Relaxed structures: SnBr2

Hydrostatic pressure was applied to SnBr2. The atoms and the lattice relaxed at each pressure.

SnBr2 (C2/m), at 2 GPa, relaxed in r2SCAN+rVV10 (our DFT code):
{"group": "C2/m", "cell": {"a": 12.685, "b": 4.221, "c": 9.752, "beta": 91.97}, "sites": [["Br", "4i", 0.0703, 0, 0.7164], ["Br", "4i", 0.1409, 0.5, 0.4355], ["Br", "4i", 0.1521, 0.5, 0.0684], ["Sn", "2a", 0, 0, 0], ["Sn", "4i", 0.2315, 0.5, 0.7011]]}

SnBr2 (C2/m), at 2 GPa, relaxed in rVV10 (our DFT code):
{"group": "C2/m", "cell": {"a": 12.918, "b": 4.265, "c": 9.761, "beta": 92.35}, "sites": [["Br", "4i", 0.0672, 0, 0.7128], ["Br", "4i", 0.1399, 0.5, 0.4307], ["Br", "4i", 0.1541, 0.5, 0.0644], ["Sn", "2a", 0, 0, 0], ["Sn", "4i", 0.2299, 0.5, 0.7034]]}

SnBr2 (C2/m), at 4 GPa, relaxed in r2SCAN+rVV10 (our DFT code):
{"group": "C2/m", "cell": {"a": 12.321, "b": 4.2, "c": 9.58, "beta": 91.76}, "sites": [["Br", "4i", 0.0669, 0, 0.7128], ["Br", "4i", 0.1394, 0.5, 0.4349], ["Br", "4i", 0.154, 0.5, 0.0681], ["Sn", "2a", 0, 0, 0], ["Sn", "4i", 0.2329, 0.5, 0.704]]}

SnBr2 (C2/m), at 4 GPa, relaxed in rVV10 (our DFT code):
{"group": "C2/m", "cell": {"a": 12.591, "b": 4.236, "c": 9.585, "beta": 92.16}, "sites": [["Br", "4i", 0.0644, 0, 0.7093], ["Br", "4i", 0.1383, 0.5, 0.4304], ["Br", "4i", 0.1557, 0.5, 0.0639], ["Sn", "2a", 0, 0, 0], ["Sn", "4i", 0.231, 0.5, 0.7061]]}

SnBr2 (C2/m), at 6 GPa, relaxed in r2SCAN+rVV10 (our DFT code):
{"group": "C2/m", "cell": {"a": 11.99, "b": 4.195, "c": 9.453, "beta": 91.41}, "sites": [["Br", "4i", 0.0643, 0, 0.7101], ["Br", "4i", 0.1386, 0.5, 0.435], ["Br", "4i", 0.1551, 0.5, 0.0686], ["Sn", "2a", 0, 0, 0], ["Sn", "4i", 0.2341, 0.5, 0.7061]]}

SnBr2 (C2/m), at 6 GPa, relaxed in rVV10 (our DFT code):
{"group": "C2/m", "cell": {"a": 12.276, "b": 4.223, "c": 9.462, "beta": 91.81}, "sites": [["Br", "4i", 0.0625, 0, 0.707], ["Br", "4i", 0.1372, 0.5, 0.4309], ["Br", "4i", 0.1567, 0.5, 0.0646], ["Sn", "2a", 0, 0, 0], ["Sn", "4i", 0.2324, 0.5, 0.7081]]}

SnBr2 (C2/m), at 8 GPa, relaxed in r2SCAN+rVV10 (our DFT code):
{"group": "C2/m", "cell": {"a": 11.668, "b": 4.204, "c": 9.35, "beta": 90.99}, "sites": [["Br", "4i", 0.0621, 0, 0.7077], ["Br", "4i", 0.1382, 0.5, 0.4352], ["Br", "4i", 0.1558, 0.5, 0.0696], ["Sn", "2a", 0, 0, 0], ["Sn", "4i", 0.2352, 0.5, 0.7079]]}

SnBr2 (C2/m), at 8 GPa, relaxed in rVV10 (our DFT code):
{"group": "C2/m", "cell": {"a": 11.954, "b": 4.227, "c": 9.368, "beta": 91.34}, "sites": [["Br", "4i", 0.0607, 0, 0.7051], ["Br", "4i", 0.1366, 0.5, 0.4319], ["Br", "4i", 0.1572, 0.5, 0.066], ["Sn", "2a", 0, 0, 0], ["Sn", "4i", 0.2337, 0.5, 0.7096]]}

SnBr2 (C2/m), at 8 GPa, relaxed in LDA (CP2K):
{"group": "C2/m", "cell": {"a": 11.632, "b": 4.17, "c": 9.071, "beta": 91.59}, "sites": [["Br", "4i", 0.0611, 0, 0.7018], ["Br", "4i", 0.1363, 0.5, 0.4294], ["Br", "4i", 0.1576, 0.5, 0.0629], ["Sn", "2a", 0, 0, 0], ["Sn", "4i", 0.233, 0.5, 0.7108]]}
